Crystal record: Au3GaTe2Se2 (Cm)

This crystal was built from Ag3GaTe4 (I-42m) by replacing Ag by Au, then making a 2 + 2 superlattice of Te and Se (110) planes.

Structure relaxed by r2SCAN in our DFT code. Also run on that structure: the hybrid HSE06 (our DFT code). Relaxed separately: PBEsol (our DFT code) and the machine-learned potential PET-OMat-S.

Computing times, on virtual CPUs of a shared AMD EPYC server
Method | k-points | One run
r2SCAN (our DFT code) | 5×5×4 | 4.2 min on 2 CPUs
r2SCAN (GPAW) | 5×5×4 | not given
PBEsol (our DFT code) | 5×5×4 | 2 min on 2 CPUs
HSE06 (our DFT code) | 5×5×4 | 1.7 min on 16 CPUs
PET-OMat-S | n/a | under 1 s on 1 CPU
One run is the wall time to compute the 16-atom cell from scratch, at fixed geometry with those k-points, plus any analysis of its bands, orbitals and charges, which differs between methods.

HSE06 tends to make a metal's bands too wide and its moments too large, so a GGA is often nearer to measurement. The density of states is a broadened average over interpolated bands, and can be 20% or more from the value at the Fermi level itself.

The crystal is monoclinic (Cm). Its primitive cell in POSCAR format:
Au3GaTe2Se2
1.0
7.4063 0.0056 0.0052
-2.5554 6.9514 -0.0052
0.0059 -0.0041 8.4935
Ga Au Se Te
2 6 4 4
Direct
0.5052 0.4948 0.0127
0.9929 0.0071 0.4837
0.0118 0.9882 0.0005
0.4901 0.5099 0.4905
0.5129 0.9934 0.2428
0.9879 0.5082 0.7634
0.0066 0.4871 0.2428
0.4918 0.0121 0.7634
0.3812 0.1415 0.0112
0.8816 0.1184 0.2477
0.8585 0.6188 0.0112
0.3774 0.6226 0.2356
0.8771 0.6288 0.4932
0.3758 0.6242 0.7591
0.3712 0.1229 0.4932
0.878 0.122 0.749

Property | Method and value
Formation energy (eV/atom) | r2SCAN gives −0.130, PBEsol gives −0.075, PET-OMat-S gives −0.146
Volume per atom (Å³) | r2SCAN gives 27.34, PBEsol gives 26.77, PET-OMat-S gives 28.18
Bulk modulus (GPa) | PET-OMat-S gives 57
Density of states within 0.4 eV of E_F (states/eV per atom) | r2SCAN gives 0.50, HSE06 gives 0.45, PBEsol gives 0.49

It has no band gap in r2SCAN, and the states at the Fermi level are mainly Te p and Au d. It has none in HSE06 either.

At 0 K, PET-OMat-S finds no imaginary vibration at the zone centre.